Relaxed structures: MnIn2GeO6

In MnIn2GeO6, one Mn atom in 4 was replaced by Cu, Ga or Sb. All runs used one cell of 40 atoms, in which the atoms and the lattice relaxed.

MnIn2GeO6 (R3), spin-polarized, relaxed in r2SCAN:
{"group": "R3", "cell": {"a": 5.311, "c": 14.086}, "sites": [["Ge", "3a", 0, 0, 0.4857], ["In", "3a", 0, 0, 0.2749], ["In", "3a", 0, 0, 0.7828], ["Mn", "3a", 0, 0, 0.0015], ["O", "9b", 0.0089, 0.3784, 0.2194], ["O", "9b", 0.0583, 0.678, 0.0621]]}

MnIn2GeO6 (R3), spin-polarized, relaxed in PBEsol:
{"group": "R3", "cell": {"a": 5.312, "c": 14.048}, "sites": [["Ge", "3a", 0, 0, 0.4862], ["In", "3a", 0, 0, 0.274], ["In", "3a", 0, 0, 0.782], ["Mn", "3a", 0, 0, 0.0017], ["O", "9b", 0.0061, 0.3788, 0.2202], ["O", "9b", 0.0585, 0.6813, 0.0616]]}

MnIn2GeO6 (R3), spin-polarized, relaxed in r2SCAN+rVV10:
{"group": "R3", "cell": {"a": 5.3, "c": 14.009}, "sites": [["Ge", "3a", 0, 0, 0.4859], ["In", "3a", 0, 0, 0.2744], ["In", "3a", 0, 0, 0.7821], ["Mn", "3a", 0, 0, 0.0011], ["O", "9b", 0.0084, 0.379, 0.2198], ["O", "9b", 0.0587, 0.6789, 0.0621]]}

Cu substituting for Mn in MnIn2GeO6 (R3), 1 in 4, spin-polarized, relaxed in r2SCAN:
{"group": "R3", "cell": {"a": 10.596, "c": 14.038}, "sites": [["Cu", "3a", 0, 0, 0.9856], ["Ge", "3a", 0, 0, 0.5135], ["Ge", "9b", 0.0005, 0.5001, 0.5143], ["In", "3a", 0, 0, 0.2115], ["In", "3a", 0, 0, 0.7259], ["In", "9b", 0.0003, 0.5002, 0.2196], ["In", "9b", 0.0033, 0.5018, 0.7254], ["Mn", "9b", 0.0021, 0.5006, 0.0011], ["O", "9b", 0.0027, 0.3134, 0.78], ["O", "9b", 0.0029, 0.8143, 0.781], ["O", "9b", 0.0186, 0.8554, 0.4472], ["O", "9b", 0.0288, 0.688, 0.9389], ["O", "9b", 0.03, 0.1906, 0.9382], ["O", "9b", 0.1453, 0.0088, 0.6049], ["O", "9b", 0.1601, 0.4714, 0.9375], ["O", "9b", 0.1744, 0.1493, 0.1138]]}

Cu substituting for Mn in MnIn2GeO6 (R3), 1 in 4, spin-polarized, relaxed in PBEsol:
{"group": "R3", "cell": {"a": 10.605, "c": 13.984}, "sites": [["Cu", "3a", 0, 0, 0.9488], ["Ge", "3a", 0, 0, 0.5148], ["Ge", "9b", 0.1652, 0.3342, 0.8473], ["In", "3a", 0, 0, 0.2082], ["In", "3a", 0, 0, 0.7297], ["In", "9b", 0.0027, 0.503, 0.2223], ["In", "9b", 0.0056, 0.5039, 0.7269], ["Mn", "9b", 0.0034, 0.5006, 0.0036], ["O", "9b", 0.0005, 0.8106, 0.7814], ["O", "9b", 0.0184, 0.8545, 0.4484], ["O", "9b", 0.0227, 0.3544, 0.4444], ["O", "9b", 0.0296, 0.6841, 0.942], ["O", "9b", 0.0313, 0.1951, 0.9378], ["O", "9b", 0.1469, 0.0111, 0.6078], ["O", "9b", 0.1573, 0.474, 0.9379], ["O", "9b", 0.1764, 0.1485, 0.1137]]}

Cu substituting for Mn in MnIn2GeO6 (R3), 1 in 4, spin-polarized, relaxed in r2SCAN+rVV10:
{"group": "R3", "cell": {"a": 10.574, "c": 13.948}, "sites": [["Cu", "3a", 0, 0, 0.9894], ["Ge", "3a", 0, 0, 0.5131], ["Ge", "9b", 0.0006, 0.5003, 0.514], ["In", "3a", 0, 0, 0.2127], ["In", "3a", 0, 0, 0.7265], ["In", "9b", 0.0032, 0.5017, 0.7259], ["In", "9b", 0.1666, 0.3334, 0.5539], ["Mn", "9b", 0.002, 0.5006, 0.0016], ["O", "9b", 0.0026, 0.3129, 0.7796], ["O", "9b", 0.0027, 0.8136, 0.7802], ["O", "9b", 0.0194, 0.8558, 0.4465], ["O", "9b", 0.0291, 0.6878, 0.9385], ["O", "9b", 0.0303, 0.1899, 0.9382], ["O", "9b", 0.1457, 0.0095, 0.6047], ["O", "9b", 0.1597, 0.4711, 0.9375], ["O", "9b", 0.1737, 0.1482, 0.1128]]}

Ga substituting for Mn in MnIn2GeO6 (R3), 1 in 4, spin-polarized, relaxed in r2SCAN:
{"group": "R3", "cell": {"a": 10.631, "c": 14.045}, "sites": [["Ga", "3a", 0, 0, 0.0008], ["Ge", "3a", 0, 0, 0.5131], ["Ge", "9b", 0.1653, 0.8289, 0.8446], ["In", "3a", 0, 0, 0.2225], ["In", "3a", 0, 0, 0.725], ["In", "9b", 0.165, 0.3343, 0.0595], ["In", "9b", 0.1672, 0.335, 0.5518], ["Mn", "9b", 0.1659, 0.8313, 0.3321], ["O", "9b", 0.0047, 0.8136, 0.7793], ["O", "9b", 0.0047, 0.3113, 0.7822], ["O", "9b", 0.0197, 0.8567, 0.4457], ["O", "9b", 0.024, 0.1753, 0.9444], ["O", "9b", 0.0318, 0.691, 0.9356], ["O", "9b", 0.1436, 0.0058, 0.6038], ["O", "9b", 0.1571, 0.466, 0.937], ["O", "9b", 0.1635, 0.1433, 0.1111]]}

Ga substituting for Mn in MnIn2GeO6 (R3), 1 in 4, spin-polarized, relaxed in PBEsol:
{"group": "R3", "cell": {"a": 10.635, "c": 14.012}, "sites": [["Ga", "3a", 0, 0, 0.0021], ["Ge", "3a", 0, 0, 0.5128], ["Ge", "9b", 0.1655, 0.83, 0.8447], ["In", "3a", 0, 0, 0.2233], ["In", "3a", 0, 0, 0.7257], ["In", "9b", 0.1655, 0.3348, 0.0603], ["In", "9b", 0.1673, 0.3347, 0.5523], ["Mn", "9b", 0.1662, 0.8315, 0.3316], ["O", "9b", 0.0032, 0.3103, 0.7812], ["O", "9b", 0.0033, 0.8123, 0.7786], ["O", "9b", 0.0212, 0.8568, 0.4451], ["O", "9b", 0.025, 0.1764, 0.9439], ["O", "9b", 0.0317, 0.6893, 0.9362], ["O", "9b", 0.145, 0.0071, 0.6044], ["O", "9b", 0.1561, 0.4666, 0.9376], ["O", "9b", 0.1624, 0.1422, 0.1105]]}

Ga substituting for Mn in MnIn2GeO6 (R3), 1 in 4, spin-polarized, relaxed in r2SCAN+rVV10:
{"group": "R3", "cell": {"a": 10.61, "c": 13.951}, "sites": [["Ga", "3a", 0, 0, 0.0019], ["Ge", "3a", 0, 0, 0.5129], ["Ge", "9b", 0.1654, 0.8294, 0.8445], ["In", "3a", 0, 0, 0.2238], ["In", "3a", 0, 0, 0.7258], ["In", "9b", 0.1652, 0.3344, 0.0603], ["In", "9b", 0.1672, 0.335, 0.5527], ["Mn", "9b", 0.1661, 0.8314, 0.3325], ["O", "9b", 0.0043, 0.3107, 0.7815], ["O", "9b", 0.0045, 0.8129, 0.7787], ["O", "9b", 0.0205, 0.8571, 0.4452], ["O", "9b", 0.0247, 0.1755, 0.9438], ["O", "9b", 0.0321, 0.6907, 0.9356], ["O", "9b", 0.1438, 0.0062, 0.6038], ["O", "9b", 0.1566, 0.4656, 0.9369], ["O", "9b", 0.163, 0.1423, 0.1105]]}

Sb substituting for Mn in MnIn2GeO6 (R3), 1 in 4, spin-polarized, relaxed in r2SCAN:
{"group": "R3", "cell": {"a": 10.706, "c": 14.39}, "sites": [["Ge", "3a", 0, 0, 0.514], ["Ge", "9b", 0.0005, 0.5049, 0.5146], ["In", "3a", 0, 0, 0.2215], ["In", "3a", 0, 0, 0.7224], ["In", "9b", 0.0042, 0.5003, 0.2104], ["In", "9b", 0.1692, 0.3415, 0.0607], ["Mn", "9b", 0.1629, 0.8287, 0.3263], ["O", "9b", 0.0027, 0.8146, 0.7807], ["O", "9b", 0.006, 0.642, 0.6083], ["O", "9b", 0.0119, 0.3185, 0.7814], ["O", "9b", 0.0229, 0.8612, 0.4456], ["O", "9b", 0.0242, 0.1847, 0.9332], ["O", "9b", 0.1443, 0.0081, 0.6019], ["O", "9b", 0.16, 0.4665, 0.9402], ["O", "9b", 0.1699, 0.6771, 0.793], ["Sb", "3a", 0, 0, 0.9959]]}

Sb substituting for Mn in MnIn2GeO6 (R3), 1 in 4, spin-polarized, relaxed in PBEsol:
{"group": "R3", "cell": {"a": 10.719, "c": 14.303}, "sites": [["Ge", "3a", 0, 0, 0.5141], ["Ge", "9b", 0.1642, 0.8307, 0.8473], ["In", "3a", 0, 0, 0.2242], ["In", "3a", 0, 0, 0.7238], ["In", "9b", 0.0037, 0.5013, 0.2116], ["In", "9b", 0.1694, 0.3421, 0.0608], ["Mn", "9b", 0.1644, 0.8293, 0.3261], ["O", "9b", 0.0009, 0.6399, 0.6076], ["O", "9b", 0.003, 0.8143, 0.7807], ["O", "9b", 0.0085, 0.3163, 0.7802], ["O", "9b", 0.0235, 0.8609, 0.4451], ["O", "9b", 0.0257, 0.1903, 0.9356], ["O", "9b", 0.1449, 0.0083, 0.603], ["O", "9b", 0.1589, 0.4689, 0.9399], ["O", "9b", 0.1709, 0.1579, 0.1224], ["Sb", "3a", 0, 0, 0.9998]]}

Sb substituting for Mn in MnIn2GeO6 (R3), 1 in 4, spin-polarized, relaxed in r2SCAN+rVV10:
{"group": "R3", "cell": {"a": 10.686, "c": 14.294}, "sites": [["Ge", "3a", 0, 0, 0.5135], ["Ge", "9b", 0.0006, 0.5048, 0.5143], ["In", "3a", 0, 0, 0.2227], ["In", "3a", 0, 0, 0.7228], ["In", "9b", 0.0044, 0.5005, 0.2113], ["In", "9b", 0.169, 0.3416, 0.0611], ["Mn", "9b", 0.1629, 0.8288, 0.3272], ["O", "9b", 0.0024, 0.814, 0.7803], ["O", "9b", 0.0056, 0.6417, 0.6085], ["O", "9b", 0.0114, 0.3174, 0.7804], ["O", "9b", 0.0238, 0.8617, 0.4448], ["O", "9b", 0.0245, 0.1853, 0.9334], ["O", "9b", 0.1446, 0.0089, 0.6017], ["O", "9b", 0.1594, 0.4664, 0.9399], ["O", "9b", 0.1706, 0.6773, 0.7925], ["Sb", "3a", 0, 0, 0.9969]]}
